Relaxed structures: InAsO4

Films of InAsO4 were cut with (100) or (110) faces. Each has the bulk's composition, and bare surfaces. Indices refer to the conventional cell of the ordered crystal (I41/amd). The in-plane lattice was held at the bulk's, and all atoms relaxed.

The (100) surface of InAsO4 (I41/amd), 10.3 Å film, relaxed in HSE06 (VASP):
36
Lattice="6.8473 0 0 0 6.2033 0 0 0 22.4058" pbc="T T F"
O 3.424 4.981 6.515
O 0 5.875 6.515
O 2.191 1.181 7.643
O 4.656 1.181 7.643
O 1.232 3.472 7.643
O 5.615 3.472 7.643
As 0 4.659 7.671
As 3.424 6.196 7.671
In 0 1.461 7.837
In 3.424 3.191 7.837
O 3.424 5.171 9.048
O 0 5.685 9.048
O 0 1.952 9.947
O 3.424 2.7 9.947
O 2.157 0.449 11.203
O 4.691 0.449 11.203
As 3.424 1.566 11.203
As 0 3.086 11.203
O 1.267 4.203 11.203
O 5.58 4.203 11.203
In 3.424 4.699 11.203
In 0 6.156 11.203
O 0 1.952 12.459
O 3.424 2.7 12.459
O 3.424 5.171 13.358
O 0 5.685 13.358
In 0 1.461 14.568
In 3.424 3.191 14.568
As 0 4.659 14.735
As 3.424 6.196 14.735
O 2.191 1.181 14.762
O 4.656 1.181 14.762
O 1.232 3.472 14.762
O 5.615 3.472 14.762
O 3.424 4.981 15.891
O 0 5.875 15.891

The (100) surface of InAsO4 (I41/amd), 10.3 Å film, relaxed in PBEsol (VASP):
36
Lattice="6.8743 0 0 0 6.2236 0 0 0 22.4058" pbc="T T F"
O 3.437 4.984 6.477
O 0 5.907 6.477
O 2.198 1.201 7.627
O 4.677 1.201 7.627
O 1.239 3.466 7.627
O 5.635 3.466 7.627
As 0 4.682 7.655
As 3.437 6.21 7.655
In 0 1.474 7.824
In 3.437 3.193 7.824
O 3.437 5.158 9.04
O 0 5.733 9.04
O 0 1.939 9.941
O 3.437 2.729 9.941
O 2.163 0.426 11.203
O 4.711 0.426 11.203
As 3.437 1.567 11.203
As 0 3.1 11.203
O 1.274 4.241 11.203
O 5.6 4.241 11.203
In 3.437 4.709 11.203
In 0 6.183 11.203
O 0 1.939 12.464
O 3.437 2.729 12.464
O 3.437 5.158 13.365
O 0 5.733 13.365
In 0 1.474 14.582
In 3.437 3.193 14.582
O 2.198 1.201 14.779
O 4.677 1.201 14.779
O 1.239 3.466 14.779
O 5.635 3.466 14.779
As 0 4.682 14.75
As 3.437 6.21 14.75
O 3.437 4.984 15.929
O 0 5.907 15.929

The (100) surface of InAsO4 (I41/amd), 10.3 Å film, relaxed in r2SCAN (VASP):
36
Lattice="6.8471 0 0 0 6.2274 0 0 0 22.4058" pbc="T T F"
O 3.424 5.005 6.502
O 0 5.893 6.502
O 2.188 1.188 7.648
O 4.659 1.188 7.648
O 1.235 3.483 7.648
O 5.612 3.483 7.648
As 0 4.679 7.671
As 3.424 6.219 7.671
In 0 1.468 7.837
In 3.424 3.203 7.837
O 3.424 5.183 9.05
O 0 5.715 9.05
O 0 1.959 9.944
O 3.424 2.712 9.944
O 2.153 0.446 11.203
O 4.694 0.446 11.203
As 3.424 1.57 11.203
As 0 3.101 11.203
O 1.27 4.224 11.203
O 5.577 4.224 11.203
In 3.424 4.714 11.203
In 0 6.184 11.203
O 0 1.959 12.461
O 3.424 2.712 12.461
O 3.424 5.183 13.356
O 0 5.715 13.356
In 0 1.468 14.569
In 3.424 3.203 14.569
As 0 4.679 14.735
As 3.424 6.219 14.735
O 2.188 1.188 14.758
O 4.659 1.188 14.758
O 1.235 3.483 14.758
O 5.612 3.483 14.758
O 3.424 5.005 15.903
O 0 5.893 15.903

The (110) surface of InAsO4 (I41/amd), 9.7 Å film, relaxed in HSE06 (VASP):
24
Lattice="5.7501 0.001 0 -2.4048 5.223 0 0 0 22.081" pbc="T T F"
O 4.402 1.147 6.427
O -1.057 4.077 6.427
As -1.202 2.612 7.294
In 2.875 0 7.487
O 3.136 2.304 8.227
O 0.21 2.92 8.227
O 1.384 0.422 8.97
O 1.962 4.802 8.97
As 0 0 9.847
In 1.673 2.612 9.818
O -0.107 1.427 10.742
O 3.452 3.797 10.742
O 2.768 1.427 11.339
O 0.577 3.797 11.339
As 2.875 0 12.234
In -1.202 2.612 12.263
O 4.259 0.422 13.111
O -0.913 4.802 13.111
O 0.261 2.304 13.854
O 3.085 2.92 13.854
In 0 0 14.594
As 1.673 2.612 14.787
O 1.527 1.146 15.654
O 1.818 4.078 15.654

The (110) surface of InAsO4 (I41/amd), 9.7 Å film, relaxed in PBEsol (VASP):
24
Lattice="5.7716 -0.0008 0 -2.4154 5.2418 0 0 0 22.081" pbc="T T F"
O 4.446 1.131 6.392
O -1.089 4.11 6.392
As -1.208 2.621 7.27
In 2.886 0 7.476
O 3.134 2.264 8.21
O 0.222 2.977 8.21
O 1.396 0.451 8.961
O 1.96 4.79 8.961
As 0 0 9.847
In 1.678 2.621 9.808
O -0.105 1.452 10.743
O 3.461 3.789 10.743
O 2.781 1.452 11.338
O 0.575 3.789 11.338
As 2.886 0 12.234
In -1.208 2.621 12.273
O 4.282 0.45 13.12
O -0.925 4.791 13.12
O 0.248 2.265 13.871
O 3.108 2.976 13.871
In 0 0 14.605
As 1.678 2.621 14.811
O 1.56 1.131 15.689
O 1.796 4.11 15.689

The (110) surface of InAsO4 (I41/amd), 9.7 Å film, relaxed in r2SCAN (VASP):
24
Lattice="5.7564 0.0112 0 -2.3982 5.2331 0 0 0 22.081" pbc="T T F"
O 4.43 1.153 6.415
O -1.071 4.091 6.415
As -1.199 2.617 7.287
In 2.878 0.006 7.483
O 3.14 2.298 8.224
O 0.218 2.946 8.224
O 1.388 0.43 8.97
O 1.97 4.814 8.97
As 0 0 9.849
In 1.679 2.622 9.817
O -0.108 1.435 10.744
O 3.466 3.809 10.744
O 2.77 1.441 11.337
O 0.588 3.803 11.337
As 2.878 0.006 12.232
In -1.199 2.617 12.264
O 4.266 0.436 13.111
O -0.908 4.809 13.111
O 0.262 2.293 13.856
O 3.096 2.951 13.856
In 0 0 14.598
As 1.679 2.622 14.794
O 1.551 1.148 15.666
O 1.807 4.097 15.666
